Relaxed structures from a DFT study of Mo on Ti's site in TiO2 (P42/mnm)

They can include metastable forms and reference structures, such as a clean host or a free molecule. Learned potentials proposed many of the starting structures, and made any amorphous part.

A periodic cell (MoO128Ti63, charge -1, atomic moments summing to 2.8 μB), relaxed in r2SCAN:
192
Lattice="-9.1927 -9.1927 0 9.1927 -9.1927 0 0 -9.1927 11.8124" pbc="T T T"
O -1.395 -15.186 -0.001
Ti -0.005 -13.793 0
O -3.195 -12.388 0
O 1.398 -12.39 0
O -5.993 -10.588 0
O -1.396 -10.59 0
O 3.198 -10.591 -0.001
Ti -4.594 -9.195 -0.001
Ti 0.001 -9.193 0
Ti 4.595 -9.191 0
O -7.769 -7.768 -0.001
O -3.197 -7.794 0
O 1.397 -7.795 -0.001
O 5.994 -7.797 -0.001
O -5.984 -5.985 0.001
O -1.397 -5.995 -0.001
O 3.196 -5.997 0
Ti -4.595 -4.596 0
Ti 0.006 -4.593 0
Ti 4.597 -4.596 0
O -3.206 -3.207 -0.001
O 1.396 -3.199 0
O -1.423 -1.425 0.001
Mo 0.001 0 0
O -0.934 -17.45 1.538
Ti -2.3 -16.081 1.479
Ti 2.308 -16.078 1.477
O -3.701 -14.683 1.479
O 0.897 -14.685 1.479
O -5.49 -12.895 1.479
O -0.901 -12.887 1.477
O 3.696 -12.888 1.479
Ti -6.886 -11.492 1.481
Ti -2.296 -11.49 1.477
Ti 2.298 -11.491 1.476
Ti 6.882 -11.504 1.479
O -8.255 -10.127 1.542
O -3.693 -10.094 1.476
O 0.901 -10.092 1.475
O 5.492 -10.09 1.477
O -5.492 -8.296 1.478
O -0.899 -8.293 1.476
O 3.694 -8.291 1.476
Ti -2.296 -6.892 1.476
Ti 2.297 -6.895 1.477
O -3.694 -5.496 1.478
O 0.902 -5.498 1.476
O -0.897 -3.702 1.478
Ti 0 -18.386 2.942
O -3.213 -16.977 2.969
O 1.405 -16.98 2.952
O -1.407 -15.171 2.97
O 3.203 -15.183 2.963
Ti -4.596 -13.79 2.953
Ti -0.004 -13.79 2.954
Ti 4.596 -13.79 2.957
O -7.784 -12.407 2.971
O -3.196 -12.389 2.953
O 1.398 -12.39 2.951
O 5.99 -12.395 2.963
O -5.978 -10.601 2.97
O -1.397 -10.591 2.954
O 3.198 -10.59 2.951
O 7.789 -10.598 2.952
Ti -4.596 -9.197 2.954
Ti 0 -9.193 2.956
Ti 4.599 -9.187 2.954
O -3.198 -7.795 2.95
O 1.398 -7.794 2.953
O -1.397 -5.995 2.952
O 3.197 -5.997 2.953
Ti 0.007 -4.593 2.954
O 0.902 -19.288 4.449
O -0.902 -17.483 4.449
O 3.696 -17.487 4.429
Ti -2.296 -16.089 4.435
Ti 2.297 -16.088 4.43
O -3.697 -14.687 4.434
O 0.899 -14.689 4.429
O 5.498 -14.69 4.431
O -5.495 -12.891 4.434
O -0.898 -12.884 4.433
O 3.696 -12.888 4.431
O 8.296 -12.887 4.429
Ti -6.896 -11.49 4.435
Ti -2.298 -11.491 4.432
Ti 2.299 -11.49 4.427
Ti 6.898 -11.487 4.428
O -3.69 -10.09 4.433
O 0.902 -10.094 4.423
O 5.498 -10.09 4.429
O -0.902 -8.292 4.424
O 3.691 -8.295 4.433
Ti -2.298 -6.895 4.427
Ti 2.299 -6.894 4.432
O 0.898 -5.502 4.433
O -1.398 -19.783 5.907
Ti 0.001 -18.384 5.903
O -3.201 -16.987 5.912
O 1.399 -16.986 5.906
O -5.995 -15.188 5.905
O -1.398 -15.184 5.912
O 3.199 -15.187 5.907
Ti -4.597 -13.79 5.903
Ti 0 -13.789 5.906
Ti 4.598 -13.788 5.909
O -7.793 -12.394 5.912
O -3.198 -12.39 5.905
O 1.399 -12.394 5.9
O 5.996 -12.39 5.907
O -5.99 -10.592 5.912
O -1.399 -10.592 5.906
O 3.202 -10.591 5.901
Ti -4.596 -9.193 5.906
Ti 0 -9.194 5.909
Ti 4.597 -9.193 5.906
O -3.202 -7.794 5.9
O 1.399 -7.795 5.905
O -1.399 -5.991 5.9
Ti 0.001 -4.596 5.906
O -0.898 -22.076 7.379
Ti -2.298 -20.684 7.38
Ti 2.299 -20.683 7.385
O -3.691 -19.283 7.379
O 0.903 -19.286 7.388
O -5.497 -17.488 7.383
O -0.901 -17.484 7.389
O 3.691 -17.488 7.379
Ti -6.897 -16.091 7.383
Ti -2.298 -16.088 7.385
Ti 2.299 -16.087 7.38
Ti 6.897 -16.088 7.377
O -8.295 -14.691 7.382
O -3.695 -14.69 7.38
O 0.899 -14.694 7.379
O 5.496 -14.687 7.378
O -5.497 -12.888 7.381
O -0.898 -12.888 7.383
O 3.698 -12.89 7.378
Ti -2.296 -11.489 7.383
Ti 2.297 -11.489 7.378
O -3.695 -10.09 7.383
O 0.903 -10.095 7.363
O -0.901 -8.29 7.363
O 5.979 -16.976 8.842
O -5.99 -15.183 8.849
O 7.785 -15.171 8.841
O -3.203 -12.396 8.849
O 1.408 -12.407 8.842
O 3.214 -10.6 8.843
Ti -0.006 -22.985 8.858
O -3.196 -21.581 8.859
O 1.398 -21.582 8.86
O -1.397 -19.784 8.859
O 3.199 -19.783 8.862
Ti -4.598 -18.391 8.858
Ti 0.001 -18.385 8.855
Ti 4.597 -18.381 8.858
O -7.788 -16.98 8.86
O -3.197 -16.988 8.861
O 1.398 -16.987 8.858
O -1.397 -15.188 8.861
O 3.197 -15.189 8.859
Ti -4.595 -13.788 8.855
Ti 0.005 -13.788 8.858
Ti 4.596 -13.788 8.859
O -1.403 -10.597 8.86
Ti 0.001 -9.192 8.869
O 0.898 -23.875 10.334
O -0.901 -22.08 10.336
O 3.695 -22.082 10.334
Ti -2.296 -20.683 10.335
Ti 2.296 -20.686 10.336
O -3.693 -19.287 10.336
O 0.9 -19.285 10.336
O 5.493 -19.282 10.334
O -5.491 -17.488 10.335
O -0.9 -17.486 10.336
O 3.694 -17.484 10.336
O 8.256 -17.45 10.27
Ti -6.881 -16.075 10.334
Ti -2.297 -16.087 10.336
Ti 2.297 -16.088 10.335
Ti 6.887 -16.086 10.331
O -3.696 -14.69 10.333
O 0.902 -14.69 10.335
O 5.491 -14.683 10.333
O -0.896 -12.893 10.333
O 3.702 -12.895 10.333
Ti -2.307 -11.499 10.333
Ti 2.301 -11.497 10.332
O 0.935 -10.128 10.273

A periodic cell (MoO128Ti63, charge +1, atomic moments summing to 1 μB), relaxed in r2SCAN:
192
Lattice="-9.1927 -9.1927 0 9.1927 -9.1927 0 0 -9.1927 11.8124" pbc="T T T"
O -1.399 -15.192 0
Ti 0 -13.793 0
O -3.198 -12.392 0
O 1.402 -12.394 0
O -5.997 -10.594 0.001
O -1.397 -10.592 0
O 3.204 -10.592 -0.001
Ti 0.002 -9.193 -0.001
Ti 4.598 -9.192 0.001
O -7.836 -7.839 0.002
O -3.2 -7.793 0
O 1.401 -7.794 -0.001
O 5.999 -7.791 -0.001
O -5.998 -6.001 0.001
O -1.398 -5.991 -0.001
O 3.202 -5.993 0
Ti 0.005 -4.593 -0.001
Ti 4.599 -4.597 0
O 1.403 -3.195 0
O -0.912 -17.477 1.504
Ti -2.318 -16.065 1.48
Ti 2.34 -16.051 1.517
O -3.699 -14.684 1.478
O 0.902 -14.7 1.473
O -5.489 -12.894 1.478
O -0.898 -12.893 1.476
O 3.703 -12.89 1.476
Ti -6.864 -11.51 1.479
Ti -2.295 -11.49 1.474
Ti 2.299 -11.49 1.475
Ti 6.878 -11.511 1.512
O -8.283 -10.107 1.504
O -3.697 -10.092 1.476
O 0.903 -10.092 1.474
O 5.509 -10.091 1.474
O -5.504 -8.293 1.474
O -0.898 -8.292 1.474
O 3.701 -8.293 1.476
Ti -2.293 -6.893 1.476
Ti 2.298 -6.896 1.473
O -3.695 -5.492 1.475
O 0.902 -5.494 1.475
O -0.896 -3.685 1.473
Ti 0.003 -9.193 2.945
O -3.2 -7.791 2.95
Ti 0.008 -18.381 2.987
O -3.199 -16.985 2.958
O 1.4 -16.988 2.952
O -1.397 -15.186 2.956
O 3.202 -15.187 2.961
Ti -4.594 -13.79 2.967
Ti 0.001 -13.79 2.955
Ti 4.605 -13.783 2.954
O -7.79 -12.393 2.957
O -3.198 -12.392 2.95
O 1.403 -12.395 2.95
O 6 -12.387 2.957
O -5.99 -10.592 2.957
O -1.397 -10.593 2.95
O 3.204 -10.593 2.951
O 7.798 -10.589 2.954
Ti -4.592 -9.194 2.955
Ti 4.599 -9.191 2.955
O 1.402 -7.792 2.951
O -1.398 -5.991 2.951
O 3.201 -5.993 2.951
Ti 0.007 -4.594 2.953
O 0.901 -19.284 4.446
O -0.898 -17.487 4.446
O 3.695 -17.486 4.43
Ti -2.297 -16.087 4.432
O -3.695 -14.688 4.434
O 0.902 -14.693 4.43
O 5.499 -14.687 4.425
O -5.493 -12.889 4.434
O -0.898 -12.891 4.427
O 3.701 -12.889 4.425
O 8.296 -12.886 4.43
Ti -6.892 -11.493 4.431
Ti -2.3 -11.495 4.419
Ti 2.3 -11.49 4.427
O -3.695 -10.093 4.428
O 0.903 -10.094 4.42
O 5.503 -10.092 4.431
O -0.899 -8.292 4.42
O 3.699 -8.292 4.428
Ti -2.296 -6.895 4.427
Ti 2.304 -6.889 4.42
O 0.902 -5.495 4.428
Ti 2.288 -16.101 4.459
Ti 6.91 -11.48 4.455
O -1.394 -19.783 5.916
Ti 0 -18.387 5.928
O -3.198 -16.985 5.909
O 1.398 -16.99 5.915
O -5.992 -15.186 5.905
O -1.397 -15.186 5.909
O 3.201 -15.187 5.906
Ti -4.595 -13.789 5.912
Ti 0.002 -13.79 5.906
Ti 4.6 -13.788 5.898
O -7.791 -12.392 5.909
O -3.195 -12.389 5.906
O 1.401 -12.393 5.902
O 5.997 -12.391 5.906
O -5.991 -10.592 5.909
O -1.396 -10.59 5.897
O 3.203 -10.592 5.903
Ti -4.594 -9.193 5.906
Ti 0.001 -9.194 5.883
Ti 4.598 -9.192 5.905
O -3.198 -7.793 5.902
O 1.397 -7.797 5.895
O -1.397 -5.993 5.903
Ti 0.002 -4.596 5.905
O -0.898 -22.083 7.384
Ti -2.3 -20.688 7.393
Ti 2.3 -20.682 7.385
O -3.695 -19.286 7.384
O 0.903 -19.287 7.391
O -5.499 -17.486 7.381
O -0.9 -17.485 7.391
O 3.699 -17.485 7.383
Ti -6.908 -16.1 7.35
Ti -2.296 -16.088 7.385
Ti 2.304 -16.083 7.393
Ti 6.897 -16.086 7.379
O -8.292 -14.693 7.382
O -3.695 -14.687 7.386
O 0.903 -14.688 7.384
O 5.498 -14.688 7.377
O -5.493 -12.889 7.386
O -0.898 -12.886 7.381
O 3.7 -12.89 7.378
Ti -2.286 -11.479 7.362
Ti 2.301 -11.492 7.377
O -3.691 -10.093 7.381
O 0.903 -10.091 7.365
O -0.896 -8.293 7.365
O -5.993 -15.187 8.85
Ti 4.6 -13.789 8.843
Ti 0.004 -9.194 8.824
Ti -0.003 -22.983 8.858
O -3.198 -21.585 8.861
O 1.402 -21.588 8.861
O -1.397 -19.786 8.861
O 3.203 -19.786 8.862
Ti -4.594 -18.387 8.856
Ti 0.001 -18.386 8.866
Ti 4.596 -18.385 8.857
O -7.791 -16.985 8.861
O -3.201 -16.984 8.861
O 1.401 -16.985 8.861
O 5.993 -16.986 8.853
O -1.398 -15.184 8.861
O 3.202 -15.187 8.861
O 7.795 -15.186 8.855
Ti -4.587 -13.781 8.855
Ti 0.002 -13.788 8.857
O -3.195 -12.388 8.856
O 1.403 -12.392 8.854
O -1.392 -10.587 8.858
O 3.202 -10.593 8.853
O 0.901 -23.892 10.339
O -0.898 -22.085 10.337
O 3.701 -22.084 10.335
Ti -2.295 -20.682 10.34
Ti 2.297 -20.684 10.337
O -3.698 -19.285 10.335
O 0.902 -19.286 10.337
O 5.508 -19.283 10.337
O -5.505 -17.485 10.338
O -0.899 -17.486 10.338
O 3.701 -17.486 10.335
O 8.283 -17.475 10.308
Ti -2.295 -16.088 10.337
Ti 2.299 -16.088 10.339
Ti 6.867 -16.069 10.329
Ti -6.855 -16.048 10.292
O -3.697 -14.685 10.335
O 0.902 -14.686 10.335
O 5.494 -14.684 10.333
O -0.897 -12.878 10.338
O 3.704 -12.895 10.332
Ti -2.318 -11.509 10.306
Ti 2.326 -11.517 10.329
O 0.913 -10.104 10.308
Mo -9.179 -18.374 11.811
Ti -4.595 -18.385 11.811
Ti -4.589 -13.784 11.811
O -3.186 -12.38 11.811
O -1.357 -10.551 11.811

A periodic cell (MoO52Ti25, charge +1, net moment 1 μB), relaxed in HSE06:
78
Lattice="9.1927 0 -2.9531 0 4.5963 -8.8593 4.5963 9.1927 0" pbc="T T T"
O 8.287 5.499 -10.298
Ti 6.873 6.921 -10.333
O 10.09 8.29 -10.333
O 8.308 10.081 -10.33
Ti 11.466 11.47 -10.292
O 10.09 12.901 -10.332
Mo 0.016 4.613 -8.858
Ti 4.606 4.611 -8.858
O 1.346 5.941 -8.851
O 10.599 6.003 -8.853
O 3.177 7.771 -8.856
O 7.787 7.792 -8.853
Ti 4.603 9.217 -8.852
Ti 9.185 9.157 -8.85
O 6.004 10.599 -8.857
O 10.601 10.6 -8.861
O 7.788 12.383 -8.858
O 12.383 12.388 -8.852
Ti 9.207 4.607 -8.827
O 5.997 6.009 -8.849
O 5.486 3.707 -7.378
O 3.695 5.491 -7.382
O 8.302 5.491 -7.361
Ti 6.882 6.893 -7.373
Ti 11.486 6.887 -7.363
O 5.486 8.304 -7.384
O 10.089 8.298 -7.379
O 3.703 10.095 -7.387
O 8.308 10.083 -7.381
O 12.897 10.088 -7.392
Ti 6.941 11.486 -7.391
Ti 11.499 11.505 -7.377
O 0.902 3.69 -7.345
Ti 2.345 6.934 -7.339
O 3.193 3.188 -5.902
O 7.784 3.196 -5.901
Ti 4.59 4.595 -5.908
Ti 9.162 4.579 -5.897
O 5.999 6.003 -5.901
O 10.601 6.005 -5.889
O 3.19 7.786 -5.909
O 7.791 7.789 -5.901
Ti 4.621 9.218 -5.909
Ti 9.203 9.199 -5.893
O 6.005 10.594 -5.902
O 10.595 10.604 -5.903
O 12.882 10.094 -4.458
Ti 2.285 2.282 -4.439
Ti 6.854 2.308 -4.419
O 0.894 3.703 -4.413
O 5.483 3.709 -4.424
O 10.089 3.694 -4.415
O 3.701 5.492 -4.424
O 8.305 5.486 -4.419
Ti 6.911 6.903 -4.439
Ti 11.467 6.874 -4.442
O 5.488 8.3 -4.441
O 10.093 8.303 -4.42
O 8.303 10.086 -4.426
Ti 4.619 4.641 -2.951
Ti 9.202 4.574 -2.955
O 6.004 5.998 -2.951
O 3.192 7.788 -2.952
O 7.793 7.784 -2.953
Ti 4.594 9.185 -2.979
O 1.408 1.405 -2.95
O 6 1.41 -2.946
O 3.191 3.191 -2.944
O 7.789 3.191 -2.947
O 10.613 6.018 -2.946
O 12.433 7.839 -2.949
Ti 9.189 9.185 -2.945
O 3.698 0.894 -1.469
Ti 2.345 2.339 -1.526
O 5.483 3.711 -1.473
O 3.703 5.5 -1.47
Ti 6.934 6.864 -1.479
O 5.497 8.286 -1.506

A periodic cell (MoO52Ti25, net moment 2 μB), relaxed in HSE06:
78
Lattice="9.1927 0 -2.9531 0 4.5963 -8.8593 4.5963 9.1927 0" pbc="T T T"
O 8.294 5.498 -10.301
Ti 6.863 6.926 -10.337
O 10.089 8.294 -10.333
O 8.3 10.081 -10.334
Ti 11.461 11.475 -10.326
O 10.086 12.894 -10.334
Mo 0.002 4.596 -8.859
Ti 4.606 4.614 -8.855
Ti 9.221 4.588 -8.859
O 1.415 6.005 -8.856
O 5.999 6.004 -8.855
O 10.599 6.006 -8.857
O 3.197 7.79 -8.86
O 7.791 7.789 -8.859
Ti 9.195 9.171 -8.861
O 6.001 10.606 -8.86
O 10.596 10.594 -8.864
O 7.783 12.387 -8.858
O 12.376 12.389 -8.862
Ti 4.607 9.219 -8.835
O 5.486 3.707 -7.389
O 3.705 5.489 -7.381
O 8.303 5.494 -7.366
Ti 2.32 6.917 -7.374
Ti 6.909 6.884 -7.375
O 5.496 8.304 -7.391
O 10.09 8.299 -7.382
O 3.709 10.089 -7.388
O 8.303 10.076 -7.383
O 12.898 10.092 -7.402
Ti 6.924 11.502 -7.374
Ti 11.507 11.505 -7.394
O 0.935 3.661 -7.283
O 3.214 3.179 -5.892
O 7.775 3.209 -5.923
Ti 4.595 4.581 -5.906
Ti 9.173 4.59 -5.911
O 6.004 6.001 -5.906
O 10.595 6.002 -5.906
O 3.198 7.786 -5.906
O 7.789 7.787 -5.905
Ti 4.622 9.197 -5.9
Ti 9.199 9.207 -5.906
O 6.018 10.58 -5.888
O 10.579 10.609 -5.919
O 12.858 10.127 -4.529
Ti 2.288 2.281 -4.417
Ti 6.87 2.287 -4.438
O 0.895 3.697 -4.41
O 5.49 3.712 -4.428
O 10.084 3.699 -4.424
O 3.704 5.489 -4.43
O 8.298 5.484 -4.42
Ti 2.3 6.894 -4.429
Ti 6.886 6.903 -4.437
Ti 11.475 6.872 -4.437
O 5.49 8.294 -4.445
O 10.088 8.299 -4.431
O 8.307 10.081 -4.422
O 6.011 1.402 -2.953
O 7.792 3.182 -2.952
Ti 4.598 4.618 -2.951
Ti 9.187 4.57 -2.976
O 6.003 6 -2.952
O 10.596 5.998 -2.952
O 3.195 7.782 -2.955
O 7.794 7.784 -2.956
O 12.378 7.783 -2.956
Ti 4.573 9.2 -2.953
Ti 9.188 9.174 -2.957
O 1.418 1.399 -2.949
O 3.197 3.194 -2.947
O 3.708 0.895 -1.477
Ti 2.333 2.312 -1.486
O 5.493 3.708 -1.478
O 3.705 5.494 -1.478
Ti 6.929 6.863 -1.476
O 5.499 8.29 -1.511

A periodic cell (MoO52Ti25, charge -1, net moment 3 μB), relaxed in HSE06:
78
Lattice="9.1927 0 -2.9531 0 4.5963 -8.8593 4.5963 9.1927 0" pbc="T T T"
Ti 6.893 6.892 -10.332
O 10.087 8.293 -10.331
O 8.302 10.073 -10.337
Ti 11.47 11.47 -10.347
O 10.083 12.895 -10.329
O 8.26 5.528 -10.236
Mo 0.002 4.596 -8.859
Ti 4.609 4.61 -8.853
Ti 9.199 4.599 -8.876
O 1.452 6.041 -8.858
O 10.607 6.005 -8.858
O 3.212 7.806 -8.857
Ti 9.193 9.184 -8.871
O 6.001 10.612 -8.857
O 10.59 10.592 -8.855
O 7.781 12.39 -8.859
O 12.374 12.379 -8.866
O 5.981 6.015 -8.844
O 7.779 7.802 -8.846
Ti 4.616 9.208 -8.845
O 5.487 3.707 -7.39
O 3.704 5.488 -7.377
O 8.298 5.495 -7.365
Ti 2.314 6.904 -7.384
Ti 6.91 6.894 -7.376
O 5.496 8.309 -7.386
O 10.087 8.296 -7.38
O 3.708 10.089 -7.383
O 8.304 10.076 -7.38
O 12.898 10.093 -7.403
Ti 6.912 11.504 -7.375
Ti 11.511 11.496 -7.395
O 0.936 3.662 -7.284
O 3.215 3.18 -5.891
O 7.774 3.205 -5.925
Ti 4.593 4.581 -5.9
Ti 9.189 4.591 -5.919
O 6.004 6.003 -5.907
O 10.594 5.996 -5.914
O 3.201 7.794 -5.897
O 7.789 7.785 -5.904
Ti 4.606 9.196 -5.893
Ti 9.201 9.207 -5.913
O 6.02 10.584 -5.887
O 10.578 10.608 -5.921
O 12.858 10.126 -4.527
Ti 2.283 2.291 -4.415
Ti 6.882 2.285 -4.438
O 0.896 3.695 -4.408
O 5.489 3.713 -4.431
O 10.085 3.7 -4.428
O 3.707 5.492 -4.431
O 8.298 5.479 -4.426
Ti 2.3 6.894 -4.431
Ti 6.885 6.894 -4.436
Ti 11.481 6.884 -4.425
O 5.496 8.293 -4.446
O 10.089 8.3 -4.435
O 8.307 10.081 -4.421
O 6.013 1.399 -2.952
O 3.204 3.198 -2.957
O 7.792 3.175 -2.954
Ti 9.178 4.58 -2.967
O 6.014 5.987 -2.965
O 10.581 5.982 -2.954
O 12.343 7.748 -2.953
O 3.185 7.782 -2.953
O 7.812 7.773 -2.967
Ti 9.185 9.178 -2.958
O 1.418 1.408 -2.946
Ti 4.601 4.605 -2.941
Ti 4.594 9.189 -2.936
O 5.534 8.26 -1.575
O 3.711 0.893 -1.482
Ti 2.324 2.318 -1.467
O 5.492 3.715 -1.475
O 3.706 5.495 -1.481
Ti 6.9 6.897 -1.479

A periodic cell (MoO52Ti25, charge +1, net moment 1 μB), relaxed in DD-RSH-CAM:
78
Lattice="9.1927 0 -2.9531 0 4.5963 -8.8593 4.5963 9.1927 0" pbc="T T T"
O 8.292 5.495 -10.298
Ti 6.873 6.92 -10.334
O 10.088 8.294 -10.333
O 8.31 10.079 -10.331
Ti 11.468 11.473 -10.292
O 10.086 12.904 -10.332
Mo 0.015 4.612 -8.858
Ti 4.606 4.611 -8.858
O 1.346 5.941 -8.851
O 6.001 6.012 -8.85
O 10.602 6.004 -8.85
O 3.17 7.765 -8.856
O 7.785 7.788 -8.854
Ti 4.603 9.215 -8.853
Ti 9.185 9.159 -8.851
O 6.006 10.6 -8.857
O 10.605 10.604 -8.862
O 7.785 12.38 -8.857
Ti 9.206 4.606 -8.825
O 12.38 12.384 -8.85
O 5.483 3.711 -7.378
O 3.699 5.489 -7.382
O 8.306 5.486 -7.36
Ti 6.883 6.894 -7.374
Ti 11.487 6.888 -7.365
O 5.483 8.307 -7.385
O 10.085 8.302 -7.379
O 3.706 10.092 -7.387
O 8.31 10.081 -7.38
O 12.901 10.085 -7.393
Ti 6.938 11.483 -7.392
Ti 11.497 11.503 -7.377
O 0.898 3.695 -7.345
Ti 2.34 6.93 -7.339
O 3.19 3.184 -5.904
O 7.781 3.193 -5.901
Ti 4.59 4.596 -5.908
Ti 9.164 4.579 -5.894
O 6.004 6.007 -5.902
O 10.605 6.01 -5.889
O 3.186 7.782 -5.91
O 7.786 7.786 -5.9
Ti 4.621 9.218 -5.912
Ti 9.203 9.198 -5.894
O 6.009 10.597 -5.902
O 10.599 10.608 -5.9
O 12.887 10.09 -4.459
Ti 2.288 2.284 -4.439
Ti 6.856 2.311 -4.417
O 0.89 3.706 -4.413
O 5.481 3.712 -4.424
O 10.087 3.698 -4.414
O 3.705 5.489 -4.423
O 8.308 5.483 -4.419
Ti 6.909 6.901 -4.438
Ti 11.469 6.877 -4.443
O 5.485 8.305 -4.442
O 10.09 8.306 -4.421
O 8.306 10.082 -4.426
O 1.411 1.408 -2.953
Ti 4.619 4.639 -2.95
Ti 9.202 4.576 -2.954
O 3.19 7.785 -2.955
O 7.789 7.78 -2.952
Ti 4.593 9.186 -2.981
O 6.003 1.413 -2.946
O 3.186 3.187 -2.942
O 7.787 3.189 -2.946
O 6.007 6.001 -2.95
O 10.619 6.023 -2.947
O 12.431 7.837 -2.949
Ti 9.19 9.185 -2.946
O 3.702 0.892 -1.469
Ti 2.341 2.335 -1.525
O 5.482 3.713 -1.473
O 3.706 5.497 -1.47
Ti 6.932 6.865 -1.477
O 5.492 8.292 -1.506

A periodic cell (MoO52Ti25, net moment 2 μB), relaxed in DD-RSH-CAM:
78
Lattice="9.1927 0 -2.9531 0 4.5963 -8.8593 4.5963 9.1927 0" pbc="T T T"
O 8.298 5.493 -10.297
Ti 6.867 6.923 -10.339
O 10.085 8.298 -10.332
O 8.301 10.079 -10.333
Ti 11.464 11.476 -10.328
O 10.082 12.897 -10.334
Mo 0.003 4.596 -8.859
Ti 4.606 4.613 -8.854
Ti 9.22 4.587 -8.857
O 1.421 6.01 -8.856
O 6.003 6.007 -8.857
O 10.603 6.008 -8.855
O 3.194 7.786 -8.858
O 7.788 7.785 -8.86
Ti 9.192 9.173 -8.86
O 6.001 10.608 -8.86
O 10.6 10.598 -8.866
O 7.78 12.385 -8.858
O 12.372 12.383 -8.86
Ti 4.607 9.216 -8.839
O 5.484 3.711 -7.389
O 3.709 5.487 -7.38
O 8.308 5.489 -7.365
Ti 2.319 6.915 -7.373
Ti 6.909 6.884 -7.376
O 5.493 8.307 -7.392
O 10.085 8.302 -7.383
O 3.712 10.086 -7.39
O 8.307 10.074 -7.382
O 12.902 10.088 -7.404
Ti 6.919 11.502 -7.376
Ti 11.503 11.503 -7.393
O 0.934 3.663 -7.276
O 3.211 3.176 -5.895
O 7.772 3.205 -5.924
Ti 4.595 4.582 -5.905
Ti 9.173 4.59 -5.906
O 6.008 6.005 -5.907
O 10.599 6.005 -5.906
O 3.195 7.784 -5.905
O 7.785 7.783 -5.905
Ti 4.622 9.198 -5.905
Ti 9.198 9.206 -5.907
O 6.022 10.584 -5.887
O 10.582 10.612 -5.917
O 12.86 10.125 -4.535
Ti 2.291 2.284 -4.418
Ti 6.875 2.287 -4.437
O 0.892 3.701 -4.408
O 5.487 3.714 -4.429
O 10.082 3.702 -4.422
O 3.708 5.486 -4.429
O 8.3 5.482 -4.419
Ti 2.3 6.894 -4.43
Ti 6.886 6.902 -4.436
Ti 11.476 6.874 -4.438
O 5.486 8.299 -4.447
O 10.085 8.301 -4.431
O 8.31 10.078 -4.422
O 1.421 1.405 -2.951
O 6.014 1.403 -2.954
O 7.792 3.18 -2.952
Ti 4.601 4.616 -2.952
Ti 9.187 4.573 -2.973
O 6.006 6.004 -2.951
O 10.599 6.002 -2.953
O 3.19 7.78 -2.957
O 7.791 7.782 -2.955
O 12.373 7.779 -2.956
Ti 4.573 9.201 -2.955
Ti 9.188 9.175 -2.958
O 3.195 3.191 -2.946
O 3.712 0.892 -1.477
Ti 2.331 2.312 -1.485
O 5.492 3.71 -1.478
O 3.708 5.491 -1.479
Ti 6.926 6.866 -1.473
O 5.495 8.295 -1.514

A periodic cell (MoO52Ti25, charge -1, net moment 3 μB), relaxed in DD-RSH-CAM:
78
Lattice="9.1927 0 -2.9531 0 4.5963 -8.8593 4.5963 9.1927 0" pbc="T T T"
Ti 6.899 6.886 -10.333
O 10.084 8.3 -10.328
O 8.304 10.07 -10.335
Ti 11.474 11.474 -10.342
O 10.077 12.895 -10.328
O 8.259 5.531 -10.22
Mo 0.002 4.596 -8.859
Ti 4.608 4.611 -8.854
Ti 9.198 4.6 -8.875
O 10.611 6.011 -8.855
O 1.466 6.055 -8.858
O 3.211 7.806 -8.858
Ti 9.19 9.187 -8.865
O 6.003 10.614 -8.857
O 10.589 10.591 -8.855
O 7.778 12.387 -8.858
O 12.371 12.376 -8.861
O 5.982 6.019 -8.844
O 7.774 7.799 -8.846
Ti 4.614 9.206 -8.848
O 5.482 3.711 -7.39
O 3.71 5.488 -7.376
O 8.3 5.493 -7.363
Ti 2.311 6.904 -7.383
Ti 6.908 6.894 -7.374
O 5.492 8.313 -7.385
O 10.083 8.299 -7.379
O 3.709 10.083 -7.382
O 8.304 10.076 -7.378
O 12.901 10.09 -7.404
Ti 6.903 11.507 -7.372
Ti 11.508 11.495 -7.399
O 0.937 3.661 -7.266
O 3.214 3.178 -5.891
O 7.769 3.203 -5.926
Ti 4.594 4.581 -5.898
Ti 9.189 4.592 -5.918
O 6.007 6.005 -5.906
O 10.595 5.996 -5.914
O 3.198 7.791 -5.897
O 7.787 7.784 -5.905
Ti 4.605 9.196 -5.894
Ti 9.2 9.207 -5.914
O 6.024 10.585 -5.885
O 10.58 10.611 -5.92
O 12.857 10.127 -4.545
Ti 2.286 2.293 -4.414
Ti 6.891 2.281 -4.439
O 0.893 3.698 -4.407
O 5.489 3.712 -4.433
O 10.084 3.705 -4.429
O 3.71 5.49 -4.432
O 8.301 5.475 -4.426
Ti 2.3 6.894 -4.429
Ti 6.886 6.893 -4.437
Ti 11.483 6.885 -4.43
O 5.494 8.295 -4.448
O 10.084 8.301 -4.436
O 8.312 10.078 -4.421
O 1.423 1.413 -2.95
O 6.016 1.401 -2.954
O 3.204 3.196 -2.956
O 7.79 3.174 -2.954
Ti 9.18 4.583 -2.964
O 6.019 5.989 -2.966
O 10.583 5.983 -2.953
O 12.327 7.733 -2.954
O 3.183 7.778 -2.956
O 7.811 7.769 -2.967
Ti 9.186 9.177 -2.958
Ti 4.603 4.601 -2.947
Ti 4.596 9.188 -2.937
O 5.535 8.257 -1.592
O 3.717 0.893 -1.483
Ti 2.319 2.314 -1.468
O 5.49 3.718 -1.477
O 3.709 5.488 -1.484
Ti 6.894 6.902 -1.479
